Relaxed structures: Ba2Pd4As3Bi

In Ba2Pd4As3Bi, one Pd atom in 12 (site 2 of 3) was replaced by Cu or Ag. All runs used one cell of 30 atoms, in which the atoms and the lattice relaxed.

Ba2Pd4As3Bi (C222), relaxed in r2SCAN:
{"group": "C222", "cell": {"a": 6.497, "b": 6.503, "c": 10.585}, "sites": [["As", "2d", 0, 0, 0.5], ["As", "4k", 0.25, 0.25, 0.8811], ["Ba", "4k", 0.25, 0.25, 0.2369], ["Bi", "2c", 0, 0.5, 0.5], ["Pd", "2a", 0, 0, 0], ["Pd", "2b", 0, 0.5, 0], ["Pd", "4k", 0.25, 0.25, 0.6403]]}

Ba2Pd4As3Bi (C222), relaxed in PBEsol:
{"group": "C222", "cell": {"a": 6.406, "b": 6.417, "c": 10.509}, "sites": [["As", "2d", 0, 0, 0.5], ["As", "4k", 0.25, 0.25, 0.8807], ["Ba", "4k", 0.25, 0.25, 0.2372], ["Bi", "2c", 0, 0.5, 0.5], ["Pd", "2a", 0, 0, 0], ["Pd", "2b", 0, 0.5, 0], ["Pd", "4k", 0.25, 0.25, 0.6419]]}

Ba2Pd4As3Bi (C222), relaxed in HISS:
{"group": "C222", "cell": {"a": 6.446, "b": 6.447, "c": 10.616}, "sites": [["As", "2d", 0, 0, 0.5], ["As", "4k", 0.25, 0.25, 0.1154], ["Ba", "4k", 0.25, 0.25, 0.7629], ["Bi", "2c", 0, 0.5, 0.5], ["Pd", "2a", 0, 0, 0], ["Pd", "2b", 0, 0.5, 0], ["Pd", "4k", 0.25, 0.25, 0.3573]]}

Ba2Pd4As3Bi (C222), relaxed in HSE06:
{"group": "C222", "cell": {"a": 6.453, "b": 6.457, "c": 10.636}, "sites": [["As", "2d", 0, 0, 0.5], ["As", "4k", 0.25, 0.25, 0.8827], ["Ba", "4k", 0.25, 0.25, 0.2369], ["Bi", "2c", 0, 0.5, 0.5], ["Pd", "2a", 0, 0, 0], ["Pd", "2b", 0, 0.5, 0], ["Pd", "4k", 0.25, 0.25, 0.6422]]}

Cu substituting for Pd (site 2 of 3) in Ba2Pd4As3Bi (C222), 1 in 12, relaxed in r2SCAN:
{"group": "C222", "cell": {"a": 6.501, "b": 19.445, "c": 10.579}, "sites": [["As", "2d", 0, 0, 0.5], ["As", "4h", 0, 0.3332, 0.5], ["As", "4k", 0.25, 0.25, 0.1191], ["As", "8l", 0.2427, 0.4179, 0.8827], ["Ba", "4k", 0.25, 0.25, 0.7621], ["Ba", "8l", 0.2487, 0.0825, 0.235], ["Bi", "2c", 0, 0.5, 0.5], ["Bi", "4h", 0, 0.1661, 0.5], ["Cu", "2b", 0, 0.5, 0], ["Pd", "2a", 0, 0, 0], ["Pd", "4g", 0, 0.1675, 0], ["Pd", "4g", 0, 0.3287, 0], ["Pd", "4k", 0.25, 0.25, 0.36], ["Pd", "8l", 0.2484, 0.4168, 0.6407]]}

Cu substituting for Pd (site 2 of 3) in Ba2Pd4As3Bi (C222), 1 in 12, relaxed in PBEsol:
{"group": "C222", "cell": {"a": 6.414, "b": 19.173, "c": 10.498}, "sites": [["As", "2d", 0, 0, 0.5], ["As", "4h", 0, 0.3333, 0.5], ["As", "4k", 0.25, 0.25, 0.1199], ["As", "8l", 0.2431, 0.4177, 0.8824], ["Ba", "4k", 0.25, 0.25, 0.762], ["Ba", "8l", 0.2491, 0.0824, 0.2351], ["Bi", "2c", 0, 0.5, 0.5], ["Bi", "4h", 0, 0.1661, 0.5], ["Cu", "2b", 0, 0.5, 0], ["Pd", "2a", 0, 0, 0], ["Pd", "4g", 0, 0.167, 0], ["Pd", "4g", 0, 0.3292, 0], ["Pd", "4k", 0.25, 0.25, 0.3585], ["Pd", "8l", 0.2487, 0.4168, 0.6426]]}

Cu substituting for Pd (site 2 of 3) in Ba2Pd4As3Bi (C222), 1 in 12, relaxed in HISS:
{"group": "C222", "cell": {"a": 6.441, "b": 19.32, "c": 10.617}, "sites": [["As", "2d", 0, 0, 0.5], ["As", "4h", 0, 0.3329, 0.5], ["As", "4k", 0.25, 0.25, 0.1126], ["As", "8l", 0.2457, 0.4177, 0.8839], ["Ba", "4k", 0.25, 0.25, 0.7624], ["Ba", "8l", 0.2491, 0.0818, 0.2352], ["Bi", "2c", 0, 0.5, 0.5], ["Bi", "4h", 0, 0.1673, 0.5], ["Cu", "2b", 0, 0.5, 0], ["Pd", "2a", 0, 0, 0], ["Pd", "4g", 0, 0.1677, 0], ["Pd", "4g", 0, 0.3295, 0], ["Pd", "4k", 0.25, 0.25, 0.3543], ["Pd", "8l", 0.249, 0.4164, 0.641]]}

Cu substituting for Pd (site 2 of 3) in Ba2Pd4As3Bi (C222), 1 in 12, relaxed in HSE06:
{"group": "C222", "cell": {"a": 6.461, "b": 19.336, "c": 10.623}, "sites": [["As", "2d", 0, 0, 0.5], ["As", "4h", 0, 0.333, 0.5], ["As", "4k", 0.25, 0.25, 0.1155], ["As", "8l", 0.246, 0.4175, 0.883], ["Ba", "4k", 0.25, 0.25, 0.7624], ["Ba", "8l", 0.2493, 0.0821, 0.235], ["Bi", "2c", 0, 0.5, 0.5], ["Bi", "4h", 0, 0.1669, 0.5], ["Cu", "2b", 0, 0.5, 0], ["Pd", "2a", 0, 0, 0], ["Pd", "4g", 0, 0.1679, 0], ["Pd", "4g", 0, 0.3294, 0], ["Pd", "4k", 0.25, 0.25, 0.3563], ["Pd", "8l", 0.2489, 0.4165, 0.6412]]}

Ag substituting for Pd (site 2 of 3) in Ba2Pd4As3Bi (C222), 1 in 12, relaxed in r2SCAN:
{"group": "C222", "cell": {"a": 6.524, "b": 19.575, "c": 10.598}, "sites": [["Ag", "2b", 0, 0.5, 0], ["As", "2d", 0, 0, 0.5], ["As", "4h", 0, 0.3335, 0.5], ["As", "4k", 0.25, 0.25, 0.1197], ["As", "8l", 0.2408, 0.0866, 0.8766], ["Ba", "4k", 0.25, 0.25, 0.7609], ["Ba", "8l", 0.2495, 0.4171, 0.2368], ["Bi", "2c", 0, 0.5, 0.5], ["Bi", "4h", 0, 0.1672, 0.5], ["Pd", "2a", 0, 0, 0], ["Pd", "4g", 0, 0.1703, 0], ["Pd", "4g", 0, 0.3288, 0], ["Pd", "4k", 0.25, 0.25, 0.3603], ["Pd", "8l", 0.2489, 0.0833, 0.6366]]}

Ag substituting for Pd (site 2 of 3) in Ba2Pd4As3Bi (C222), 1 in 12, relaxed in PBEsol:
{"group": "C222", "cell": {"a": 6.43, "b": 19.293, "c": 10.526}, "sites": [["Ag", "2b", 0, 0.5, 0], ["As", "2d", 0, 0, 0.5], ["As", "4h", 0, 0.3334, 0.5], ["As", "4k", 0.25, 0.25, 0.1206], ["As", "8l", 0.2416, 0.0866, 0.877], ["Ba", "4k", 0.25, 0.25, 0.7609], ["Ba", "8l", 0.2495, 0.4171, 0.2371], ["Bi", "2c", 0, 0.5, 0.5], ["Bi", "4h", 0, 0.1671, 0.5], ["Pd", "2a", 0, 0, 0], ["Pd", "4g", 0, 0.1699, 0], ["Pd", "4g", 0, 0.33, 0], ["Pd", "4k", 0.25, 0.25, 0.3588], ["Pd", "8l", 0.2492, 0.0833, 0.639]]}

Ag substituting for Pd (site 2 of 3) in Ba2Pd4As3Bi (C222), 1 in 12, relaxed in HISS:
{"group": "C222", "cell": {"a": 6.47, "b": 19.408, "c": 10.64}, "sites": [["Ag", "2b", 0, 0.5, 0], ["As", "2d", 0, 0, 0.5], ["As", "4h", 0, 0.333, 0.5], ["As", "4k", 0.25, 0.25, 0.1128], ["As", "8l", 0.2388, 0.0863, 0.8776], ["Ba", "4k", 0.25, 0.25, 0.7618], ["Ba", "8l", 0.2497, 0.4177, 0.2373], ["Bi", "2c", 0, 0.5, 0.5], ["Bi", "4h", 0, 0.1685, 0.5], ["Pd", "2a", 0, 0, 0], ["Pd", "4g", 0, 0.1704, 0], ["Pd", "4g", 0, 0.3291, 0], ["Pd", "4k", 0.25, 0.25, 0.3546], ["Pd", "8l", 0.2485, 0.0837, 0.6368]]}

Ag substituting for Pd (site 2 of 3) in Ba2Pd4As3Bi (C222), 1 in 12, relaxed in HSE06:
{"group": "C222", "cell": {"a": 6.485, "b": 19.441, "c": 10.645}, "sites": [["Ag", "2b", 0, 0.5, 0], ["As", "2d", 0, 0, 0.5], ["As", "4h", 0, 0.3332, 0.5], ["As", "4k", 0.25, 0.25, 0.1158], ["As", "8l", 0.2391, 0.0865, 0.877], ["Ba", "4k", 0.25, 0.25, 0.7617], ["Ba", "8l", 0.2495, 0.4174, 0.2373], ["Bi", "2c", 0, 0.5, 0.5], ["Bi", "4h", 0, 0.168, 0.5], ["Pd", "2a", 0, 0, 0], ["Pd", "4g", 0, 0.1702, 0], ["Pd", "4g", 0, 0.3292, 0], ["Pd", "4k", 0.25, 0.25, 0.3565], ["Pd", "8l", 0.2486, 0.0835, 0.6373]]}
